Relaxed structures: GaSe

In strained GaSe, one Se atom in 14 (site 1 of 2) was replaced by P, Br or Bi. All runs used one cell of 28 atoms, in which the atoms and the lattice normal to the strained plane relaxed.

P substituting for Se (site 1 of 2) in GaSe (R3m), under +2% of biaxial strain in the (0001) plane, 1 in 14, relaxed in PBE+D3(BJ):
{"group": "R3", "cell": {"a": 10.2, "c": 22.963}, "sites": [["Ga", "3a", 0, 0, 0.054], ["Ga", "3a", 0, 0, 0.9475], ["Ga", "9b", 0.0479, 0.8093, 0.7204], ["Ga", "9b", 0.0483, 0.8095, 0.6138], ["Ga", "9b", 0.1434, 0.4285, 0.0512], ["Ga", "9b", 0.1542, 0.4421, 0.9435], ["P", "3a", 0, 0, 0.2306], ["Se", "3a", 0, 0, 0.4345], ["Se", "9b", 0.0475, 0.8099, 0.8989], ["Se", "9b", 0.0487, 0.8104, 0.1027], ["Se", "9b", 0.1419, 0.4272, 0.4353], ["Se", "9b", 0.1429, 0.4284, 0.2326]]}

Br substituting for Se (site 1 of 2) in GaSe (R3m), under +2% of biaxial strain in the (0001) plane, 1 in 14, relaxed in PBE+D3(BJ):
{"group": "R3", "cell": {"a": 10.2, "c": 23.473}, "sites": [["Br", "3a", 0, 0, 0.2386], ["Ga", "3a", 0, 0, 0.0511], ["Ga", "3a", 0, 0, 0.9465], ["Ga", "9b", 0.046, 0.8077, 0.6138], ["Ga", "9b", 0.0493, 0.8098, 0.7182], ["Ga", "9b", 0.121, 0.4011, 0.9499], ["Ga", "9b", 0.1403, 0.4247, 0.0536], ["Se", "3a", 0, 0, 0.432], ["Se", "9b", 0.0454, 0.8087, 0.8968], ["Se", "9b", 0.0457, 0.8093, 0.1011], ["Se", "9b", 0.1439, 0.4319, 0.2306], ["Se", "9b", 0.145, 0.4297, 0.4338]]}

Bi substituting for Se (site 1 of 2) in GaSe (R3m), under +2% of biaxial strain in the (0001) plane, 1 in 14, relaxed in PBE+D3(BJ):
{"group": "R3", "cell": {"a": 10.2, "c": 23.416}, "sites": [["Bi", "3a", 0, 0, 0.2186], ["Ga", "3a", 0, 0, 0.052], ["Ga", "3a", 0, 0, 0.9481], ["Ga", "9b", 0.0416, 0.8067, 0.6158], ["Ga", "9b", 0.046, 0.81, 0.7204], ["Ga", "9b", 0.139, 0.4219, 0.9455], ["Ga", "9b", 0.1403, 0.4266, 0.051], ["Se", "3a", 0, 0, 0.4316], ["Se", "9b", 0.0405, 0.8082, 0.9004], ["Se", "9b", 0.0476, 0.8101, 0.101], ["Se", "9b", 0.1415, 0.4284, 0.4356], ["Se", "9b", 0.1419, 0.4357, 0.2341]]}
